Relaxed structures from a DFT study of Na on Hf's site in HfO2 (P21/c)

They can include metastable forms and reference structures, such as a clean host or a free molecule. Learned potentials proposed many of the starting structures, and made any amorphous part.

A periodic cell (Hf23NaO48, charge -1), relaxed in HSE06:
72
Lattice="5.9776 -5.1817 -5.2301 5.9776 5.1817 -5.2301 3.3847 0 10.4407" pbc="T T T"
O 8.401 0.777 -7
Hf 10.165 -0.246 -6.738
Hf 7.275 2.387 -6.322
O 8.938 -1.869 -5.88
O 10.862 1.224 -5.318
O 6.122 3.792 -5.259
O 6.276 -1.291 -5.123
O 11.313 -1.265 -5.081
O 8.017 1.752 -4.442
Hf 9.748 2.8 -4.164
Hf 4.729 -2.449 -4.119
Hf 9.791 -2.348 -4.038
Hf 6.871 0.225 -3.727
Hf 11.997 0.225 -3.72
O 7.97 -3.322 -3.459
O 8.663 -0.739 -3.453
O 5.287 1.291 -2.743
O 10.453 1.362 -2.727
O 5.162 -3.812 -2.592
O 5.806 -1.305 -2.534
O 10.892 -1.323 -2.487
O 5.636 3.751 -2.435
O 7.898 -3.937 -2.138
O 12.801 0.953 -1.906
O 2.458 0.85 -1.766
O 7.63 0.946 -1.85
Hf 4.193 -0.219 -1.55
Hf 9.313 -0.169 -1.537
Hf 14.477 -0.231 -1.533
Hf 6.364 -2.793 -1.159
Hf 6.398 2.381 -1.104
O 3.058 -1.767 -0.849
O 8.095 -1.628 -0.82
O 8.078 3.597 -0.794
O 4.844 1.248 -0.108
O 9.998 1.283 -0.138
O 5.37 -1.28 0.073
O 10.433 -1.249 0.098
O 7.272 -3.622 0.573
O 7.213 1.69 0.752
O 12.342 1.663 0.775
Hf 8.88 -2.391 0.984
Hf 8.893 2.83 1.046
Na 0.816 0.031 1.473
Hf 6.034 0.205 1.492
Hf 11.116 0.218 1.513
O 2.763 -0.905 1.826
O 7.698 -0.944 1.806
O 12.748 -0.946 1.865
O 7.686 4.245 1.856
O 9.559 -3.859 2.393
O 4.541 1.337 2.486
O 9.539 1.344 2.461
O 9.998 -1.353 2.675
O 5.043 -1.318 2.749
O 10.049 3.853 2.656
O 6.817 0.917 3.372
Hf 3.415 -0.259 3.597
Hf 8.46 -0.225 3.691
Hf 10.591 -2.779 3.999
Hf 5.625 -2.808 4.135
Hf 5.6 2.373 4.139
O 7.304 -1.69 4.459
O 7.176 3.589 4.479
O 9.152 -3.845 4.992
O 9.104 1.2 5.099
O 4.036 1.252 5.055
O 4.492 -1.266 5.299
O 6.341 1.69 6.007
Hf 8.044 2.832 6.307
Hf 5.162 0.189 6.709
O 6.864 -0.908 7.022

A periodic cell (Hf23NaO48, charge -3), relaxed in HSE06:
72
Lattice="5.9776 -5.1817 -5.2301 5.9776 5.1817 -5.2301 3.3847 0 10.4407" pbc="T T T"
O 8.436 0.834 -7.024
Hf 10.238 -0.195 -6.793
Hf 7.327 -2.844 -6.262
Hf 7.285 2.4 -6.309
O 9.039 -1.695 -6.073
O 10.87 1.221 -5.307
O 6.146 3.83 -5.245
O 11.356 -1.26 -5.102
O 6.23 -1.246 -5.115
O 8.058 -3.344 -4.459
O 8.036 1.732 -4.427
Hf 9.719 -2.38 -4.177
Hf 9.773 2.822 -4.138
Hf 6.869 0.215 -3.716
Hf 11.974 0.215 -3.694
O 8.615 -0.823 -3.425
O 5.302 1.286 -2.759
O 10.401 1.347 -2.715
O 5.163 -3.764 -2.621
O 5.839 -1.326 -2.513
O 10.891 -1.319 -2.486
O 5.669 3.736 -2.459
O 2.519 0.85 -1.827
O 7.609 0.876 -1.809
O 12.706 0.858 -1.805
O 7.647 -4.285 -1.641
Hf 4.233 -0.241 -1.552
Hf 9.324 -0.212 -1.525
Hf 14.471 -0.207 -1.519
Hf 6.436 -2.852 -1.11
Hf 6.41 2.377 -1.101
O 3.062 -1.749 -0.832
O 8.159 -1.707 -0.802
O 8.146 3.436 -0.805
O 4.872 1.247 -0.138
O 9.974 1.261 -0.116
O 5.358 -1.25 0.095
O 10.462 -1.246 0.116
O 7.174 1.726 0.814
O 12.273 1.743 0.808
O 7.151 -3.411 0.871
Hf 8.904 -2.385 1.081
Hf 8.894 2.818 1.069
Na 0.885 0.156 1.528
Hf 6 0.207 1.524
Hf 11.118 0.223 1.531
O 2.758 -0.918 1.846
O 7.751 -0.841 1.786
O 12.825 -0.843 1.753
O 7.728 4.321 1.8
O 9.576 -3.875 2.447
O 4.459 1.345 2.483
O 9.533 1.353 2.49
O 5.053 -1.343 2.726
O 10.024 -1.349 2.72
O 10.062 3.852 2.668
O 6.764 0.883 3.409
Hf 3.288 -0.213 3.64
Hf 8.473 -0.231 3.697
Hf 5.587 -2.794 4.135
Hf 5.571 2.376 4.129
O 7.284 -1.698 4.415
O 7.226 3.501 4.405
O 9.012 -3.835 4.98
O 9.114 1.226 5.095
O 4.033 1.272 5.106
O 4.478 -1.251 5.314
O 6.343 1.721 6.013
Hf 8.094 -2.447 6.311
Hf 8.066 2.846 6.288
Hf 5.166 0.21 6.717
O 6.887 -0.889 7.007

A periodic cell (Hf23NaO48, charge -2, net moment 1 μB), relaxed in HSE06:
72
Lattice="5.9776 -5.1817 -5.2301 5.9776 5.1817 -5.2301 3.3847 0 10.4407" pbc="T T T"
O 8.433 0.831 -7.014
Hf 10.235 -0.21 -6.81
Hf 7.321 -2.838 -6.257
Hf 7.273 2.397 -6.318
O 9.04 -1.702 -6.076
O 10.867 1.211 -5.316
O 6.161 3.84 -5.236
O 11.359 -1.262 -5.113
O 6.206 -1.248 -5.117
O 8.053 -3.346 -4.448
O 8.019 1.781 -4.391
Hf 9.714 -2.373 -4.176
Hf 9.823 2.69 -4.23
Hf 6.859 0.209 -3.714
Hf 11.996 0.191 -3.691
O 8.62 -0.805 -3.438
O 5.298 1.284 -2.75
O 10.419 1.339 -2.721
O 5.161 -3.758 -2.62
O 5.846 -1.325 -2.52
O 10.898 -1.309 -2.486
O 5.69 3.737 -2.473
O 2.518 0.843 -1.805
O 7.603 0.864 -1.803
O 12.707 0.854 -1.8
O 7.628 -4.327 -1.65
Hf 4.236 -0.244 -1.549
Hf 9.319 -0.215 -1.527
Hf 14.48 -0.2 -1.516
Hf 6.447 -2.846 -1.123
Hf 6.417 2.378 -1.104
O 3.059 -1.759 -0.826
O 8.173 -1.731 -0.817
O 8.167 3.438 -0.836
O 4.873 1.242 -0.128
O 9.967 1.257 -0.118
O 5.372 -1.266 0.083
O 10.454 -1.249 0.124
O 7.17 1.735 0.813
O 12.26 1.735 0.799
O 7.145 -3.418 0.86
Hf 8.887 -2.376 1.1
Hf 8.898 2.81 1.068
Na 0.875 0.162 1.528
Hf 5.982 0.237 1.512
Hf 11.109 0.213 1.543
O 7.703 -0.852 1.79
O 2.973 -0.822 1.811
O 12.826 -0.848 1.753
O 7.744 4.321 1.792
O 9.578 -3.87 2.459
O 9.518 1.348 2.489
O 4.447 1.369 2.509
O 4.887 -1.316 2.691
O 10.003 -1.341 2.721
O 10.062 3.844 2.675
O 6.737 0.874 3.406
Hf 8.453 -0.23 3.697
Hf 3.308 -0.137 3.776
Hf 5.577 2.393 4.137
Hf 5.577 -2.822 4.153
O 7.238 -1.692 4.399
O 7.244 3.496 4.4
O 9.008 -3.835 4.989
O 9.117 1.229 5.097
O 4.027 1.287 5.137
O 4.483 -1.239 5.327
O 6.342 1.722 6.016
Hf 8.083 -2.449 6.307
Hf 8.07 2.838 6.288
Hf 5.181 0.215 6.746
O 6.888 -0.895 7.018

A periodic cell (Hf23NaO48, charge -2, net moment 1 μB), relaxed in HSE06:
72
Lattice="5.9776 -5.1817 -5.2301 5.9776 5.1817 -5.2301 3.3847 0 10.4407" pbc="T T T"
O 8.419 0.82 -7.019
Hf 10.213 -0.195 -6.794
Hf 7.278 -2.8 -6.363
Hf 7.284 2.396 -6.306
O 9.029 -1.717 -6.019
O 10.866 1.221 -5.304
O 6.139 3.816 -5.236
O 6.266 -1.287 -5.115
O 11.38 -1.245 -5.102
O 8.086 -3.414 -4.4
O 8.04 1.718 -4.418
Hf 9.876 -2.315 -4.155
Hf 9.768 2.826 -4.14
Hf 6.864 0.204 -3.719
Hf 12.003 0.252 -3.687
O 8.584 -0.926 -3.424
O 5.306 1.274 -2.752
O 10.402 1.34 -2.714
O 5.148 -3.77 -2.622
O 5.83 -1.334 -2.524
O 10.908 -1.308 -2.505
O 5.65 3.725 -2.448
O 2.5 0.855 -1.763
O 7.622 0.864 -1.83
O 12.725 0.881 -1.806
O 7.644 -4.266 -1.667
Hf 4.23 -0.246 -1.546
Hf 9.33 -0.214 -1.522
Hf 14.475 -0.214 -1.511
Hf 6.423 -2.847 -1.114
Hf 6.428 2.361 -1.118
O 3.064 -1.764 -0.835
O 8.152 -1.696 -0.804
O 8.15 3.437 -0.828
O 4.852 1.263 -0.128
O 9.972 1.263 -0.12
O 5.357 -1.239 0.088
O 10.463 -1.239 0.102
O 7.167 1.73 0.802
O 12.276 1.743 0.803
O 7.156 -3.4 0.855
Hf 8.899 -2.374 1.052
Hf 8.891 2.819 1.066
Hf 6.005 0.203 1.522
Hf 11.117 0.235 1.522
Na 0.822 0.103 1.553
O 2.762 -0.867 1.802
O 12.809 -0.855 1.769
O 7.751 -0.838 1.788
O 7.736 4.328 1.803
O 9.584 -3.854 2.443
O 4.47 1.368 2.481
O 9.53 1.355 2.489
O 5.033 -1.337 2.723
O 10.022 -1.343 2.705
O 10.059 3.858 2.677
O 6.765 0.886 3.408
Hf 3.285 -0.199 3.628
Hf 8.461 -0.221 3.695
Hf 5.582 -2.787 4.136
Hf 5.577 2.373 4.143
O 7.287 -1.692 4.423
O 7.223 3.508 4.418
O 9.065 -3.828 4.983
O 9.114 1.206 5.106
O 4.03 1.272 5.103
O 4.474 -1.247 5.317
O 6.331 1.715 6.027
Hf 8.081 -2.444 6.314
Hf 8.055 2.837 6.298
Hf 5.157 0.197 6.72
O 6.879 -0.88 7.02

A periodic cell (Hf23NaO48, net moment 1 μB), relaxed in HSE06:
72
Lattice="5.9776 -5.1817 -5.2301 5.9776 5.1817 -5.2301 3.3847 0 10.4407" pbc="T T T"
O 8.406 0.786 -7.009
Hf 10.165 -0.234 -6.756
Hf 7.27 2.38 -6.326
O 8.952 -1.862 -5.882
O 10.82 1.24 -5.281
O 6.115 3.775 -5.266
O 6.28 -1.299 -5.128
O 11.347 -1.244 -5.101
O 8.006 1.741 -4.424
Hf 4.726 -2.451 -4.12
Hf 9.91 -2.315 -4.1
Hf 9.704 2.811 -4.128
Hf 6.863 0.205 -3.731
Hf 12.009 0.241 -3.704
O 7.927 -3.274 -3.373
O 8.632 -0.851 -3.432
O 5.296 1.281 -2.747
O 10.442 1.352 -2.709
O 5.2 -3.816 -2.565
O 5.788 -1.305 -2.53
O 10.922 -1.306 -2.502
O 5.636 3.745 -2.443
O 7.912 -3.83 -2.192
O 7.642 0.92 -1.859
O 12.824 0.971 -1.918
O 2.455 0.86 -1.773
Hf 4.174 -0.204 -1.556
Hf 9.317 -0.194 -1.537
Hf 14.488 -0.231 -1.531
Hf 6.266 -2.739 -1.078
Hf 6.431 2.375 -1.136
O 3.052 -1.761 -0.826
O 8.076 -1.666 -0.828
O 8.108 3.592 -0.812
O 4.856 1.269 -0.12
O 10.006 1.266 -0.128
O 5.339 -1.264 0.091
O 10.416 -1.268 0.084
O 7.267 -3.638 0.544
O 7.208 1.698 0.743
O 12.36 1.643 0.772
Hf 8.87 -2.4 0.983
Hf 8.895 2.822 1.053
Na 0.774 -0.015 1.453
Hf 6.046 0.217 1.489
Hf 11.109 0.212 1.51
O 7.686 -0.952 1.798
O 12.742 -0.956 1.869
O 2.751 -0.844 1.853
O 7.696 4.247 1.855
O 9.56 -3.857 2.387
O 9.534 1.343 2.463
O 4.523 1.35 2.467
O 9.985 -1.339 2.66
O 10.053 3.854 2.657
O 5.041 -1.33 2.75
O 6.8 0.914 3.363
Hf 3.49 -0.284 3.632
Hf 8.45 -0.223 3.688
Hf 10.592 -2.759 3.972
Hf 5.63 -2.827 4.145
Hf 5.607 2.386 4.138
O 7.308 -1.692 4.468
O 7.173 3.597 4.48
O 9.201 -3.846 5.008
O 4.027 1.241 5.038
O 9.101 1.188 5.098
O 4.508 -1.28 5.305
O 6.332 1.685 5.996
Hf 8.038 2.818 6.304
Hf 5.162 0.184 6.708
O 6.858 -0.914 7.028

A periodic cell (Hf23NaO48, charge +1), relaxed in DD-RSH-CAM:
72
Lattice="5.9776 -5.1817 -5.2301 5.9776 5.1817 -5.2301 3.3847 0 10.4407" pbc="T T T"
Na 12.229 0.093 -9.043
O 8.437 0.835 -7
Hf 10.151 -0.272 -6.756
Hf 7.288 2.409 -6.292
O 8.974 -1.791 -5.9
O 10.85 1.23 -5.286
O 6.11 3.772 -5.259
O 6.234 -1.308 -5.107
O 11.374 -1.254 -5.112
O 8.037 1.811 -4.341
O 8.211 -3.581 -4.152
Hf 9.863 2.616 -4.23
Hf 9.909 -2.316 -4.095
Hf 6.894 0.183 -3.714
Hf 12.068 0.183 -3.703
O 8.646 -0.863 -3.419
O 5.331 1.26 -2.744
O 10.497 1.297 -2.716
O 5.151 -3.744 -2.556
O 5.835 -1.303 -2.533
O 10.943 -1.32 -2.493
O 5.63 3.714 -2.437
O 7.822 -4.256 -2.008
O 12.825 0.944 -1.916
O 2.521 0.889 -1.796
O 7.647 0.868 -1.831
Hf 4.229 -0.208 -1.531
Hf 9.336 -0.223 -1.53
Hf 6.379 -2.758 -1.142
Hf 6.459 2.361 -1.135
O 8.183 3.527 -0.905
O 8.157 -1.74 -0.842
O 3.014 -1.634 -0.646
O 4.917 1.239 -0.106
O 10.014 1.259 -0.136
O 5.406 -1.317 0.059
O 10.429 -1.275 0.122
O 7.275 -3.626 0.576
O 12.324 1.643 0.734
O 7.229 1.7 0.754
Hf 8.884 -2.408 1.039
Hf 8.933 2.772 1.058
Hf 6.053 0.227 1.494
Hf 11.122 0.195 1.533
O 7.663 -0.979 1.823
O 12.787 -0.928 1.848
O 7.753 4.24 1.819
O 2.198 0.515 1.916
O 9.604 -3.873 2.429
O 9.544 1.319 2.467
O 4.53 1.353 2.518
O 4.669 -1.318 2.579
O 9.995 -1.364 2.718
O 10.075 3.83 2.671
O 6.789 0.88 3.359
Hf 8.465 -0.234 3.705
Hf 8.514 4.943 3.686
Hf 3.508 -0.187 3.819
Hf 5.625 -2.855 4.139
Hf 10.62 -2.808 4.068
Hf 5.634 2.389 4.147
O 7.229 -1.652 4.464
O 7.203 3.559 4.462
O 9.079 -3.83 4.968
O 4.077 1.248 5.122
O 9.168 1.191 5.101
O 4.53 -1.266 5.308
O 6.38 1.649 5.984
Hf 8.063 -2.425 6.314
Hf 8.049 2.776 6.306
Hf 5.203 0.189 6.771
O 6.853 -0.958 7.109

A periodic cell (Hf23NaO48, charge -1), relaxed in DD-RSH-CAM:
72
Lattice="5.9776 -5.1817 -5.2301 5.9776 5.1817 -5.2301 3.3847 0 10.4407" pbc="T T T"
O 8.412 0.793 -7.018
Hf 10.166 -0.238 -6.742
Hf 7.277 2.389 -6.321
O 8.932 -1.865 -5.869
O 10.872 1.227 -5.319
O 6.11 3.782 -5.261
O 6.263 -1.292 -5.122
O 11.305 -1.263 -5.077
O 8.027 1.733 -4.459
Hf 9.746 2.794 -4.165
Hf 4.726 -2.449 -4.121
Hf 9.792 -2.344 -4.034
Hf 6.873 0.221 -3.728
Hf 12.003 0.227 -3.723
O 7.982 -3.345 -3.463
O 8.653 -0.755 -3.432
O 5.297 1.286 -2.749
O 10.461 1.358 -2.731
O 5.17 -3.806 -2.588
O 5.798 -1.306 -2.533
O 10.883 -1.322 -2.484
O 5.619 3.741 -2.427
O 7.901 -3.93 -2.141
O 7.633 0.953 -1.86
O 12.805 0.96 -1.917
O 2.467 0.866 -1.783
Hf 4.19 -0.217 -1.552
Hf 9.31 -0.166 -1.535
Hf 14.471 -0.231 -1.532
Hf 6.368 -2.786 -1.158
Hf 6.402 2.38 -1.104
O 3.048 -1.751 -0.833
O 8.091 -1.622 -0.808
O 8.077 3.597 -0.782
O 4.856 1.248 -0.112
O 10.008 1.286 -0.143
O 5.36 -1.282 0.075
O 10.424 -1.25 0.103
O 7.273 -3.618 0.57
O 7.219 1.683 0.742
O 12.35 1.653 0.759
Hf 8.877 -2.389 0.985
Hf 8.89 2.83 1.048
Na 0.819 0.019 1.479
Hf 6.037 0.204 1.492
Hf 11.12 0.219 1.511
O 7.694 -0.947 1.816
O 12.742 -0.952 1.873
O 2.758 -0.936 1.851
O 7.681 4.239 1.865
O 9.571 -3.854 2.389
O 4.548 1.335 2.482
O 9.55 1.344 2.456
O 9.99 -1.345 2.681
O 10.038 3.86 2.659
O 5.037 -1.311 2.755
O 6.822 0.926 3.36
Hf 3.411 -0.258 3.598
Hf 8.454 -0.221 3.691
Hf 10.592 -2.772 3.993
Hf 5.628 -2.805 4.132
Hf 5.601 2.374 4.138
O 7.297 -1.681 4.467
O 7.169 3.594 4.488
O 9.157 -3.839 4.981
O 9.116 1.199 5.093
O 4.044 1.257 5.053
O 4.484 -1.266 5.303
O 6.348 1.679 5.991
Hf 8.037 2.827 6.308
Hf 5.163 0.188 6.71
O 6.856 -0.916 7.034

A periodic cell (Hf23NaO48, charge -2, net moment 1 μB), relaxed in DD-RSH-CAM:
72
Lattice="5.9776 -5.1817 -5.2301 5.9776 5.1817 -5.2301 3.3847 0 10.4407" pbc="T T T"
O 8.431 0.839 -7.041
Hf 10.211 -0.191 -6.795
Hf 7.28 -2.794 -6.367
Hf 7.285 2.398 -6.306
O 9.021 -1.699 -6.007
O 10.882 1.223 -5.312
O 6.127 3.808 -5.237
O 6.256 -1.288 -5.11
O 11.371 -1.249 -5.093
O 8.087 -3.429 -4.42
O 8.05 1.701 -4.439
Hf 9.871 -2.311 -4.153
Hf 9.765 2.818 -4.141
Hf 6.87 0.199 -3.719
Hf 12.007 0.249 -3.69
O 8.579 -0.934 -3.405
O 5.317 1.268 -2.757
O 10.414 1.339 -2.721
O 5.159 -3.773 -2.627
O 5.82 -1.333 -2.519
O 10.899 -1.306 -2.5
O 5.634 3.718 -2.441
O 2.507 0.869 -1.779
O 7.631 0.88 -1.844
O 12.731 0.892 -1.821
O 7.657 -4.251 -1.678
Hf 4.225 -0.242 -1.548
Hf 9.326 -0.209 -1.524
Hf 14.47 -0.211 -1.51
Hf 6.429 -2.845 -1.114
Hf 6.431 2.364 -1.116
O 3.053 -1.748 -0.819
O 8.143 -1.68 -0.788
O 8.139 3.452 -0.806
O 4.86 1.267 -0.133
O 9.983 1.268 -0.125
O 5.342 -1.24 0.092
O 10.452 -1.239 0.104
O 7.165 -3.41 0.844
O 7.173 1.715 0.79
O 12.286 1.729 0.785
Hf 8.896 -2.374 1.053
Hf 8.886 2.818 1.067
Hf 6.006 0.197 1.524
Hf 11.12 0.235 1.518
Na 0.835 0.088 1.557
O 2.758 -0.901 1.834
O 12.801 -0.867 1.78
O 7.743 -0.849 1.803
O 7.729 4.317 1.819
O 9.593 -3.853 2.438
O 4.479 1.367 2.475
O 9.538 1.354 2.483
O 5.035 -1.332 2.729
O 10.012 -1.336 2.707
O 10.048 3.863 2.68
O 6.77 0.897 3.397
Hf 3.279 -0.2 3.633
Hf 8.457 -0.217 3.695
Hf 5.585 -2.781 4.133
Hf 5.579 2.376 4.142
O 7.282 -1.68 4.438
O 7.213 3.52 4.432
O 9.068 -3.821 4.971
O 9.124 1.205 5.101
O 4.041 1.275 5.1
O 4.467 -1.252 5.324
O 6.34 1.703 6.012
Hf 8.079 -2.447 6.313
Hf 8.05 2.831 6.3
Hf 5.158 0.196 6.721
O 6.87 -0.892 7.033

A periodic cell (Hf23NaO48, charge -3), relaxed in DD-RSH-CAM:
72
Lattice="5.9776 -5.1817 -5.2301 5.9776 5.1817 -5.2301 3.3847 0 10.4407" pbc="T T T"
O 8.441 0.845 -7.037
Hf 10.235 -0.191 -6.797
Hf 7.331 -2.839 -6.263
Hf 7.288 2.402 -6.307
O 9.034 -1.682 -6.06
O 10.88 1.223 -5.309
O 6.136 3.823 -5.248
O 11.347 -1.261 -5.098
O 6.22 -1.248 -5.111
O 8.068 -3.349 -4.474
O 8.042 1.72 -4.44
Hf 9.718 -2.381 -4.177
Hf 9.768 2.818 -4.138
Hf 6.872 0.212 -3.715
Hf 11.979 0.213 -3.694
O 8.609 -0.833 -3.413
O 5.311 1.283 -2.761
O 10.412 1.344 -2.718
O 5.171 -3.763 -2.621
O 5.828 -1.324 -2.508
O 10.883 -1.316 -2.481
O 5.655 3.731 -2.453
O 2.525 0.86 -1.839
O 7.615 0.885 -1.821
O 12.712 0.868 -1.817
O 7.655 -4.273 -1.652
Hf 4.228 -0.238 -1.551
Hf 9.32 -0.208 -1.525
Hf 14.467 -0.205 -1.517
Hf 6.441 -2.85 -1.11
Hf 6.414 2.381 -1.1
O 3.057 -1.741 -0.82
O 8.153 -1.696 -0.79
O 8.139 3.445 -0.792
O 4.882 1.248 -0.141
O 9.984 1.263 -0.12
O 5.348 -1.252 0.099
O 10.452 -1.247 0.119
O 7.18 1.715 0.802
O 12.279 1.733 0.795
O 7.158 -3.419 0.86
Hf 8.9 -2.386 1.08
Hf 8.889 2.816 1.068
Na 0.891 0.151 1.527
Hf 6.004 0.203 1.526
Hf 11.122 0.221 1.53
O 7.745 -0.851 1.799
O 12.818 -0.852 1.764
O 7.722 4.311 1.813
O 2.755 -0.934 1.86
O 9.584 -3.876 2.442
O 4.468 1.344 2.479
O 9.542 1.351 2.485
O 5.044 -1.341 2.73
O 10.014 -1.345 2.722
O 10.052 3.853 2.671
O 6.77 0.892 3.398
Hf 3.282 -0.211 3.638
Hf 8.469 -0.228 3.697
Hf 5.592 -2.79 4.135
Hf 5.575 2.378 4.13
O 7.278 -1.689 4.427
O 7.219 3.51 4.417
O 9.02 -3.83 4.973
O 9.124 1.225 5.092
O 4.043 1.274 5.104
O 4.469 -1.254 5.318
O 6.349 1.711 6.001
Hf 8.091 -2.452 6.311
Hf 8.063 2.845 6.288
Hf 5.169 0.208 6.719
O 6.88 -0.898 7.02

A periodic cell (Hf23NaO48, charge -2, net moment 1 μB), relaxed in DD-RSH-CAM:
72
Lattice="5.9776 -5.1817 -5.2301 5.9776 5.1817 -5.2301 3.3847 0 10.4407" pbc="T T T"
O 8.439 0.843 -7.029
Hf 10.233 -0.209 -6.812
Hf 7.325 -2.834 -6.258
Hf 7.273 2.402 -6.318
O 9.033 -1.689 -6.061
O 10.878 1.215 -5.317
O 6.151 3.835 -5.234
O 11.351 -1.263 -5.109
O 6.197 -1.249 -5.114
O 8.062 -3.35 -4.463
O 8.03 1.767 -4.407
Hf 9.716 -2.375 -4.175
Hf 9.829 2.685 -4.229
Hf 6.86 0.205 -3.71
Hf 12.001 0.184 -3.689
O 8.613 -0.816 -3.425
O 5.307 1.282 -2.752
O 10.431 1.331 -2.729
O 5.163 -3.756 -2.616
O 5.838 -1.322 -2.517
O 10.891 -1.307 -2.481
O 5.677 3.733 -2.467
O 2.525 0.852 -1.818
O 7.611 0.875 -1.815
O 12.716 0.868 -1.815
O 7.639 -4.317 -1.663
Hf 4.236 -0.243 -1.546
Hf 9.318 -0.212 -1.527
Hf 14.477 -0.199 -1.514
Hf 6.456 -2.843 -1.128
Hf 6.418 2.377 -1.1
O 3.055 -1.754 -0.814
O 8.169 -1.72 -0.805
O 8.158 3.449 -0.821
O 4.882 1.241 -0.128
O 9.977 1.263 -0.124
O 5.365 -1.275 0.084
O 10.445 -1.249 0.127
O 7.155 -3.431 0.845
O 7.175 1.72 0.804
O 12.265 1.728 0.782
Hf 8.886 -2.375 1.098
Hf 8.893 2.805 1.069
Na 0.865 0.171 1.526
Hf 5.979 0.226 1.517
Hf 11.113 0.212 1.538
O 7.697 -0.865 1.807
O 12.819 -0.855 1.766
O 2.956 -0.831 1.811
O 7.739 4.311 1.805
O 9.586 -3.87 2.455
O 9.53 1.345 2.485
O 4.454 1.366 2.51
O 4.871 -1.317 2.691
O 9.993 -1.336 2.724
O 10.052 3.847 2.678
O 6.743 0.885 3.395
Hf 8.449 -0.225 3.699
Hf 3.31 -0.139 3.774
Hf 5.577 -2.812 4.144
Hf 5.582 2.398 4.137
O 7.235 -1.681 4.415
O 7.237 3.506 4.415
O 9.013 -3.826 4.981
O 9.129 1.229 5.095
O 4.034 1.285 5.131
O 4.472 -1.239 5.334
O 6.347 1.711 6.003
Hf 8.08 -2.451 6.309
Hf 8.066 2.836 6.288
Hf 5.183 0.213 6.749
O 6.881 -0.903 7.034

A periodic cell (Hf23NaO48, net moment 1 μB), relaxed in DD-RSH-CAM:
72
Lattice="5.9776 -5.1817 -5.2301 5.9776 5.1817 -5.2301 3.3847 0 10.4407" pbc="T T T"
O 8.419 0.803 -7.029
Hf 10.166 -0.223 -6.763
Hf 7.271 2.383 -6.327
O 8.944 -1.855 -5.869
O 10.832 1.247 -5.283
O 6.102 3.765 -5.268
O 6.268 -1.302 -5.124
O 11.337 -1.239 -5.097
O 8.016 1.724 -4.446
Hf 4.724 -2.452 -4.122
Hf 9.914 -2.307 -4.1
Hf 9.702 2.803 -4.131
Hf 6.867 0.201 -3.734
Hf 12.014 0.243 -3.705
O 8.625 -0.863 -3.415
O 7.924 -3.305 -3.347
O 5.307 1.277 -2.755
O 10.454 1.351 -2.712
O 5.205 -3.813 -2.561
O 5.78 -1.305 -2.53
O 10.913 -1.304 -2.502
O 5.62 3.736 -2.438
O 7.907 -3.845 -2.183
O 7.651 0.932 -1.877
O 12.828 0.978 -1.928
O 2.467 0.877 -1.794
Hf 4.173 -0.2 -1.561
Hf 9.315 -0.19 -1.538
Hf 14.48 -0.23 -1.53
Hf 6.268 -2.728 -1.077
Hf 6.437 2.375 -1.137
O 3.041 -1.742 -0.811
O 8.071 -1.649 -0.811
O 8.108 3.591 -0.798
O 4.869 1.273 -0.127
O 10.019 1.268 -0.131
O 5.331 -1.265 0.092
O 10.408 -1.269 0.086
O 7.265 -3.629 0.546
O 7.213 1.69 0.732
O 12.368 1.633 0.756
Hf 8.867 -2.397 0.985
Hf 8.89 2.82 1.055
Na 0.769 -0.041 1.457
Hf 6.05 0.216 1.489
Hf 11.114 0.212 1.507
O 7.683 -0.954 1.81
O 12.739 -0.962 1.877
O 2.744 -0.876 1.878
O 7.693 4.244 1.863
O 9.573 -3.852 2.382
O 4.528 1.348 2.46
O 9.545 1.345 2.458
O 9.979 -1.329 2.665
O 10.041 3.862 2.661
O 5.038 -1.324 2.757
O 6.803 0.924 3.35
Hf 3.492 -0.289 3.638
Hf 8.445 -0.219 3.687
Hf 10.592 -2.752 3.966
Hf 5.636 -2.823 4.143
Hf 5.605 2.389 4.134
O 7.303 -1.683 4.479
O 7.165 3.601 4.489
O 9.21 -3.845 5.001
O 4.035 1.244 5.033
O 9.114 1.185 5.089
O 4.499 -1.281 5.308
O 6.339 1.673 5.979
Hf 8.029 2.812 6.303
Hf 5.16 0.184 6.707
O 6.85 -0.922 7.04
